Relaxed structures: TeO2

A uniaxial stress strained TeO2 along [001]. Positive strain is tensile. The atoms and the rest of the lattice relaxed, so that the only stress is the imposed one.

TeO2 (P41212), relaxed in HSE06 (VASP):
{"group": "P4_12_12", "cell": {"a": 4.861, "c": 7.68}, "sites": [["O", "8b", 0.1436, 0.2622, 0.1831], ["Te", "4a", 0.0337, 0.0337, 0]]}

TeO2 (P41212), relaxed in LDA (VASP):
{"group": "P4_12_12", "cell": {"a": 4.733, "c": 7.356}, "sites": [["O", "8b", 0.1396, 0.2472, 0.1944], ["Te", "4a", 0.0097, 0.0097, 0]]}

TeO2 (P41212), relaxed in TM (VASP):
{"group": "P4_12_12", "cell": {"a": 4.768, "c": 7.571}, "sites": [["O", "8b", 0.1347, 0.2565, 0.1889], ["Te", "4a", 0.0173, 0.0173, 0]]}

TeO2 (P41212), relaxed in LAK (VASP):
{"group": "P4_12_12", "cell": {"a": 4.87, "c": 7.804}, "sites": [["O", "8b", 0.1391, 0.2648, 0.1818], ["Te", "4a", 0.0317, 0.0317, 0]]}

TeO2 (P41212), -2% uniaxial strain along [001], relaxed in HSE06 (VASP) (doubtful: two programs disagree under PBEsol):
{"group": "P4_12_12", "cell": {"a": 4.88, "c": 7.532}, "sites": [["O", "8b", 0.1461, 0.2582, 0.1862], ["Te", "4a", 0.0317, 0.0317, 0]]}

TeO2 (P41212), -2% uniaxial strain along [001], relaxed in PBEsol (Quantum ESPRESSO) (doubtful: two programs disagree under PBEsol):
{"group": "P4_12_12", "cell": {"a": 4.857, "c": 7.28}, "sites": [["O", "8b", 0.1448, 0.2438, 0.1987], ["Te", "4a", 0.0141, 0.0141, 0]]}

TeO2 (P41212), -2% uniaxial strain along [001], relaxed in r2SCAN (VASP) (doubtful: two programs disagree under PBEsol):
{"group": "P4_12_12", "cell": {"a": 4.852, "c": 7.521}, "sites": [["O", "8b", 0.1418, 0.2568, 0.1874], ["Te", "4a", 0.0259, 0.0259, 0]]}

TeO2 (P41212), -2% uniaxial strain along [001], relaxed in LDA (VASP):
{"group": "P4_12_12", "cell": {"a": 4.756, "c": 7.209}, "sites": [["O", "8b", 0.1423, 0.2443, 0.1966], ["Te", "4a", 0.0072, 0.0072, 0]]}

TeO2 (P41212), -2% uniaxial strain along [001], relaxed in TM (VASP):
{"group": "P4_12_12", "cell": {"a": 4.787, "c": 7.422}, "sites": [["O", "8b", 0.1374, 0.2528, 0.1915], ["Te", "4a", 0.0146, 0.0146, 0]]}

TeO2 (P41212), -1% uniaxial strain along [001], relaxed in HSE06 (VASP):
{"group": "P4_12_12", "cell": {"a": 4.871, "c": 7.609}, "sites": [["O", "8b", 0.1448, 0.2604, 0.1846], ["Te", "4a", 0.0329, 0.0329, 0]]}

TeO2 (P41212), -1% uniaxial strain along [001], relaxed in PBEsol (Quantum ESPRESSO):
{"group": "P4_12_12", "cell": {"a": 4.844, "c": 7.354}, "sites": [["O", "8b", 0.1434, 0.2452, 0.1974], ["Te", "4a", 0.0152, 0.0152, 0]]}

TeO2 (P41212), -1% uniaxial strain along [001], relaxed in r2SCAN (VASP):
{"group": "P4_12_12", "cell": {"a": 4.842, "c": 7.597}, "sites": [["O", "8b", 0.1405, 0.2588, 0.1859], ["Te", "4a", 0.027, 0.027, 0]]}

TeO2 (P41212), -1% uniaxial strain along [001], relaxed in LDA (VASP):
{"group": "P4_12_12", "cell": {"a": 4.744, "c": 7.283}, "sites": [["O", "8b", 0.1409, 0.2456, 0.1956], ["Te", "4a", 0.0083, 0.0083, 0]]}

TeO2 (P41212), -1% uniaxial strain along [001], relaxed in TM (VASP):
{"group": "P4_12_12", "cell": {"a": 4.777, "c": 7.498}, "sites": [["O", "8b", 0.1361, 0.2545, 0.1902], ["Te", "4a", 0.0159, 0.0159, 0]]}

TeO2 (P41212), +1% uniaxial strain along [001], relaxed in HSE06 (VASP):
{"group": "P4_12_12", "cell": {"a": 4.856, "c": 7.763}, "sites": [["O", "8b", 0.1422, 0.2652, 0.1812], ["Te", "4a", 0.0354, 0.0354, 0]]}

TeO2 (P41212), +1% uniaxial strain along [001], relaxed in PBEsol (Quantum ESPRESSO):
{"group": "P4_12_12", "cell": {"a": 4.823, "c": 7.503}, "sites": [["O", "8b", 0.1404, 0.2488, 0.1947], ["Te", "4a", 0.0178, 0.0178, 0]]}

TeO2 (P41212), +1% uniaxial strain along [001], relaxed in r2SCAN (VASP):
{"group": "P4_12_12", "cell": {"a": 4.823, "c": 7.751}, "sites": [["O", "8b", 0.1376, 0.2631, 0.1827], ["Te", "4a", 0.0293, 0.0293, 0]]}

TeO2 (P41212), +1% uniaxial strain along [001], relaxed in LDA (VASP):
{"group": "P4_12_12", "cell": {"a": 4.721, "c": 7.43}, "sites": [["O", "8b", 0.1381, 0.2489, 0.1932], ["Te", "4a", 0.0108, 0.0108, 0]]}

TeO2 (P41212), +1% uniaxial strain along [001], relaxed in TM (VASP):
{"group": "P4_12_12", "cell": {"a": 4.759, "c": 7.649}, "sites": [["O", "8b", 0.1332, 0.2586, 0.1874], ["Te", "4a", 0.0188, 0.0188, 0]]}

TeO2 (P41212), +2% uniaxial strain along [001], relaxed in HSE06 (VASP):
{"group": "P4_12_12", "cell": {"a": 4.852, "c": 7.84}, "sites": [["O", "8b", 0.141, 0.268, 0.1794], ["Te", "4a", 0.0369, 0.0369, 0]]}

TeO2 (P41212), +2% uniaxial strain along [001], relaxed in PBEsol (Quantum ESPRESSO):
{"group": "P4_12_12", "cell": {"a": 4.814, "c": 7.577}, "sites": [["O", "8b", 0.1388, 0.2508, 0.1933], ["Te", "4a", 0.0192, 0.0192, 0]]}

TeO2 (P41212), +2% uniaxial strain along [001], relaxed in r2SCAN (VASP):
{"group": "P4_12_12", "cell": {"a": 4.816, "c": 7.828}, "sites": [["O", "8b", 0.1361, 0.2659, 0.181], ["Te", "4a", 0.0308, 0.0308, 0]]}

TeO2 (P41212), +2% uniaxial strain along [001], relaxed in LDA (VASP):
{"group": "P4_12_12", "cell": {"a": 4.711, "c": 7.504}, "sites": [["O", "8b", 0.1367, 0.2509, 0.1918], ["Te", "4a", 0.0123, 0.0123, 0]]}

TeO2 (P41212), +2% uniaxial strain along [001], relaxed in TM (VASP):
{"group": "P4_12_12", "cell": {"a": 4.751, "c": 7.725}, "sites": [["O", "8b", 0.1317, 0.2609, 0.1859], ["Te", "4a", 0.0202, 0.0202, 0]]}

TeO2 (P41212), +2% uniaxial strain along [001], relaxed in LAK (VASP):
{"group": "P4_12_12", "cell": {"a": 4.849, "c": 7.96}, "sites": [["O", "8b", 0.136, 0.2699, 0.1784], ["Te", "4a", 0.0338, 0.0338, 0]]}

TeO2 (P41212), +2% uniaxial strain along [001], other dimensions held, relaxed in HSE06 (VASP):
{"group": "P4_12_12", "cell": {"a": 4.864, "c": 7.84}, "sites": [["O", "8b", 0.1416, 0.2683, 0.1793], ["Te", "4a", 0.0377, 0.0377, 0]]}

TeO2 (P41212), +2% uniaxial strain along [001], other dimensions held, relaxed in PBEsol (Quantum ESPRESSO):
{"group": "P4_12_12", "cell": {"a": 4.833, "c": 7.577}, "sites": [["O", "8b", 0.1398, 0.2508, 0.1933], ["Te", "4a", 0.0206, 0.0206, 0]]}

TeO2 (P41212), +2% uniaxial strain along [001], other dimensions held, relaxed in r2SCAN (VASP):
{"group": "P4_12_12", "cell": {"a": 4.834, "c": 7.828}, "sites": [["O", "8b", 0.137, 0.266, 0.1809], ["Te", "4a", 0.0319, 0.0319, 0]]}

TeO2 (P41212), +2% uniaxial strain along [001], other dimensions held, relaxed in LDA (VASP):
{"group": "P4_12_12", "cell": {"a": 4.731, "c": 7.504}, "sites": [["O", "8b", 0.1377, 0.2507, 0.1918], ["Te", "4a", 0.0137, 0.0137, 0]]}

TeO2 (P41212), +2% uniaxial strain along [001], other dimensions held, relaxed in TM (VASP):
{"group": "P4_12_12", "cell": {"a": 4.768, "c": 7.725}, "sites": [["O", "8b", 0.1324, 0.261, 0.1859], ["Te", "4a", 0.0213, 0.0213, 0]]}
